Relaxed structures: Na2BaMgP2O8

The amount of Sb in Na2BaMgP2O8 was varied, by putting it in place of one P atom in cells of 56 and 28 atoms. In each cell the atoms and the lattice relaxed.

Na2BaMgP2O8 (P-3), relaxed in HSE06:
{"group": "P-3", "cell": {"a": 5.306, "c": 7.004}, "sites": [["Ba", "1a", 0, 0, 0], ["Mg", "1b", 0, 0, 0.5], ["Na", "2d", "1/3", "2/3", 0.3165], ["O", "2d", "1/3", "2/3", 0.9728], ["O", "6g", 0.1292, 0.3569, 0.6786], ["P", "2d", "1/3", "2/3", 0.7555]]}

Na2BaMgP2O8 (P-3), relaxed in PBEsol:
{"group": "P-3", "cell": {"a": 5.297, "c": 6.963}, "sites": [["Ba", "1a", 0, 0, 0], ["Mg", "1b", 0, 0, 0.5], ["Na", "2d", "1/3", "2/3", 0.3188], ["O", "2d", "1/3", "2/3", 0.9784], ["O", "6g", 0.1277, 0.3545, 0.6798], ["P", "2d", "1/3", "2/3", 0.7584]]}

Sb substituting for P in Na2BaMgP2O8 (P-3), 12.5% Sb, relaxed in HSE06:
56
Lattice="5.3544 0.0028 7.0538 -2.6762 4.6453 7.0548 -5.3502 -9.279 -0.0068" pbc="T T T"
O -2.379 -6.266 2.194
O -1.373 -3.556 2.226
O 0.257 -1.651 2.232
O -4.039 -8.163 2.318
Mg -2.618 -4.624 3.503
Mg -0.047 -0.065 3.504
O -1.014 -5.075 4.749
O -1.332 -1.22 4.695
Na -2.583 -7.86 4.755
O -3.667 -5.814 4.758
Na 0.117 -3.055 4.784
O -3.046 -3.036 4.796
O 1.515 -0.687 4.797
O -3.784 -0.645 4.788
O -0.488 1.378 4.834
P 0.01 -6.091 5.282
P -2.692 -1.619 5.293
P 2.689 -1.529 5.348
Sb -5.349 -6.214 5.425
O -0.043 -6.155 6.807
O -2.637 -1.59 6.819
O 2.688 -1.545 6.866
Ba -2.609 -4.632 7.046
Ba -0.024 -9.145 7.063
Ba -0.077 -0.147 7.074
Ba -5.308 0.021 7.058
O -5.411 -3.093 7.249
O -2.65 1.522 7.241
O 0.061 -3.056 7.261
O 2.659 1.559 7.251
O 0.018 3.138 7.262
P -5.358 -3.063 8.772
P 0.02 -3.11 8.784
P 2.658 1.539 8.774
P -2.668 1.563 8.763
Na -0.014 -6.17 9.145
O -2.447 -6.32 9.338
O 1.105 -4.069 9.317
O -4.242 -3.984 9.316
O -1.367 -3.603 9.254
Na -2.686 -1.564 9.275
Na 2.693 -1.525 9.277
O -1.579 0.621 9.341
O 3.794 0.61 9.273
O 1.322 0.997 9.326
O 0.253 -1.698 9.371
Na 0.016 3.091 9.458
Mg -2.7 -4.571 10.539
Mg 0.016 -0.006 10.575
O -2.958 -2.833 11.735
O -1.216 -4.975 11.826
Na 2.523 1.509 11.844
O -0.124 1.679 11.838
Na -0.032 -2.953 11.854
O -1.263 -0.983 11.877
O 1.332 3.717 11.861

Sb substituting for P in Na2BaMgP2O8 (P-3), 12.5% Sb, relaxed in r2SCAN:
56
Lattice="5.3474 0.0025 7.0176 -2.6724 4.6381 7.0182 -5.343 -9.2652 -0.0065" pbc="T T T"
O -2.368 -6.257 2.188
O -1.374 -3.544 2.217
O 0.264 -1.644 2.222
O -4.036 -8.152 2.308
Mg -2.614 -4.617 3.481
Mg -0.044 -0.064 3.483
Na -2.582 -7.856 4.721
O -3.654 -5.817 4.723
O -1.014 -5.064 4.722
O -1.323 -1.221 4.67
Na 0.122 -3.051 4.75
O -3.045 -3.035 4.765
O 1.512 -0.683 4.772
O -3.777 -0.638 4.755
O -0.502 1.376 4.797
P 0.009 -6.083 5.259
P -2.688 -1.617 5.268
P 2.686 -1.528 5.327
Sb -5.34 -6.205 5.407
O -0.041 -6.145 6.788
O -2.637 -1.588 6.799
O 2.685 -1.54 6.849
Ba -0.023 -9.134 7.024
Ba -2.607 -4.625 7.01
Ba -0.073 -0.14 7.038
Ba -5.303 0.016 7.02
O -5.402 -3.091 7.196
O 0.064 -3.057 7.206
O -2.645 1.525 7.185
O 2.65 1.558 7.194
O 0.016 3.131 7.252
P -5.349 -3.059 8.723
P 0.022 -3.108 8.734
P 2.651 1.537 8.723
P -2.663 1.563 8.712
Na -0.017 -6.163 9.125
O -1.368 -3.595 9.211
Na -2.678 -1.561 9.238
Na 2.688 -1.522 9.245
O 3.785 0.606 9.229
O -2.444 -6.307 9.294
O 1.106 -4.069 9.272
O -4.236 -3.989 9.269
O 0.261 -1.694 9.325
O -1.576 0.618 9.297
O 1.311 0.999 9.279
Na 0.016 3.086 9.44
Mg -2.697 -4.565 10.483
Mg 0.015 -0.006 10.52
O -2.96 -2.835 11.673
O -1.207 -4.958 11.755
Na -0.029 -2.949 11.779
O -1.258 -0.987 11.809
Na 2.515 1.513 11.77
O -0.125 1.673 11.776
O 1.333 3.711 11.797

Sb substituting for P in Na2BaMgP2O8 (P-3), 25% Sb, relaxed in HSE06:
28
Lattice="5.3995 0 0 -2.6997 4.6761 0 0 0 14.2574" pbc="T T T"
O 2.7 1.559 0.129
P 2.7 1.559 1.649
Na 0 3.117 2.061
O 3.781 0.586 2.195
O 1.317 1.109 2.195
O 3.002 2.981 2.195
Mg 0 0 3.503
Na 2.7 1.559 4.479
O -0.525 1.473 4.794
O 1.687 3.485 4.794
O -1.162 4.394 4.794
Sb 0 3.117 5.465
Ba 0 0 7.257
O 0 3.117 7.31
O 2.7 1.559 7.434
P 2.7 1.559 8.955
O 3.853 0.68 9.506
O 1.362 1 9.506
O 2.884 2.996 9.506
Na 0 3.117 9.569
Mg 0 0 10.722
Na 2.7 1.559 11.971
O -0.207 1.681 11.987
O 1.348 3.656 11.987
O -1.141 4.015 11.987
P 0 3.117 12.524
O 0 3.117 14.045
Ba 0 0 14.212

Sb substituting for P in Na2BaMgP2O8 (P-3), 25% Sb, relaxed in PBEsol:
28
Lattice="5.3904 0 0 -2.6952 4.6682 0 0 0 14.1482" pbc="T T T"
O 2.695 1.556 0.089
P 2.695 1.556 1.62
Na 0 3.112 2.088
O 3.789 0.582 2.171
O 1.305 1.096 2.171
O 2.992 2.99 2.171
Mg 0 0 3.454
Na 2.695 1.556 4.502
O -0.522 1.452 4.769
O 1.698 3.49 4.769
O -1.177 4.394 4.769
Sb 0 3.112 5.449
Ba 0 0 7.19
O 2.695 1.556 7.317
O 0 3.112 7.307
P 2.695 1.556 8.851
O 3.854 0.671 9.411
O 1.35 0.995 9.411
O 2.882 3.002 9.411
Na 0 3.112 9.53
Mg 0 0 10.631
Na 2.695 1.556 11.862
O -0.208 1.667 11.896
O 1.356 3.655 11.896
O -1.148 4.015 11.896
P 0 3.112 12.443
O 0 3.112 13.973
Ba 0 0 14.101

Sb substituting for P in Na2BaMgP2O8 (P-3), 25% Sb, relaxed in r2SCAN:
28
Lattice="5.3902 0 0 -2.6951 4.6681 0 0 0 14.1829" pbc="T T T"
O 2.695 1.556 0.11
P 2.695 1.556 1.635
Na 0 3.112 2.086
O 3.776 0.581 2.186
O 1.31 1.108 2.186
O 2.999 2.98 2.186
Mg 0 0 3.471
Na 2.695 1.556 4.451
O -0.527 1.465 4.764
O 1.689 3.479 4.764
O -1.163 4.392 4.764
Sb 0 3.112 5.448
Ba 0 0 7.213
O 0 3.112 7.302
O 2.695 1.556 7.373
P 2.695 1.556 8.899
O 3.84 0.666 9.456
O 1.351 1.009 9.456
O 2.894 2.993 9.456
Na 0 3.112 9.548
Mg 0 0 10.664
Na 2.695 1.556 11.887
O -0.218 1.676 11.92
O 1.353 3.641 11.92
O -1.135 4.019 11.92
P 0 3.112 12.463
O 0 3.112 13.988
Ba 0 0 14.137
